Relaxed structures: GeSb2STe3

In GeSb2STe3, every Sb atom was replaced by As, In or Bi. Each began in the structure of GeSb2STe3, and the atoms and the lattice relaxed within its symmetry.

GeSb2STe3 (R3m), relaxed in rev-vdW-DF2 (VASP):
{"group": "R3m", "cell": {"a": 4.189, "c": 39.915}, "sites": [["Ge", "3a", 0, 0, 0.4236], ["S", "3a", 0, 0, 0.7098], ["Sb", "3a", 0, 0, 0.0095], ["Sb", "3a", 0, 0, 0.5736], ["Te", "3a", 0, 0, 0.1271], ["Te", "3a", 0, 0, 0.2937], ["Te", "3a", 0, 0, 0.8627]]}

GeAs2STe3 (R3m), relaxed in LDA (CP2K):
{"group": "R3m", "cell": {"a": 3.958, "c": 37.893}, "sites": [["As", "3a", 0, 0, 0.0076], ["As", "3a", 0, 0, 0.577], ["Ge", "3a", 0, 0, 0.4194], ["S", "3a", 0, 0, 0.7073], ["Te", "3a", 0, 0, 0.1263], ["Te", "3a", 0, 0, 0.2945], ["Te", "3a", 0, 0, 0.8679]]}

GeIn2STe3 (R3m), relaxed in LDA (CP2K):
{"group": "R3m", "cell": {"a": 4.069, "c": 38.596}, "sites": [["Ge", "3a", 0, 0, 0.5778], ["In", "3a", 0, 0, 0.425], ["In", "3a", 0, 0, 0.9913], ["S", "3a", 0, 0, 0.2928], ["Te", "3a", 0, 0, 0.1324], ["Te", "3a", 0, 0, 0.7071], ["Te", "3a", 0, 0, 0.8736]]}

GeBi2STe3 (R3m), relaxed in LDA (CP2K):
{"group": "R3m", "cell": {"a": 4.204, "c": 39.409}, "sites": [["Bi", "3a", 0, 0, 0.011], ["Bi", "3a", 0, 0, 0.5716], ["Ge", "3a", 0, 0, 0.4237], ["S", "3a", 0, 0, 0.7132], ["Te", "3a", 0, 0, 0.1267], ["Te", "3a", 0, 0, 0.2939], ["Te", "3a", 0, 0, 0.8599]]}

GeAs2STe3 (R3m), held on the lattice of GeSb2STe3, relaxed in rev-vdW-DF2 (VASP):
{"group": "R3m", "cell": {"a": 4.191, "c": 39.832}, "sites": [["As", "3a", 0, 0, 0.42], ["As", "3a", 0, 0, 0.9939], ["Ge", "3a", 0, 0, 0.5807], ["S", "3a", 0, 0, 0.2974], ["Te", "3a", 0, 0, 0.1261], ["Te", "3a", 0, 0, 0.7051], ["Te", "3a", 0, 0, 0.8767]]}

GeAs2STe3 (R3m), held on the lattice of GeSb2STe3, relaxed in LDA (CP2K):
{"group": "R3m", "cell": {"a": 4.136, "c": 38.932}, "sites": [["As", "3a", 0, 0, 0.0069], ["As", "3a", 0, 0, 0.5807], ["Ge", "3a", 0, 0, 0.4174], ["S", "3a", 0, 0, 0.7037], ["Te", "3a", 0, 0, 0.1218], ["Te", "3a", 0, 0, 0.2955], ["Te", "3a", 0, 0, 0.874]]}
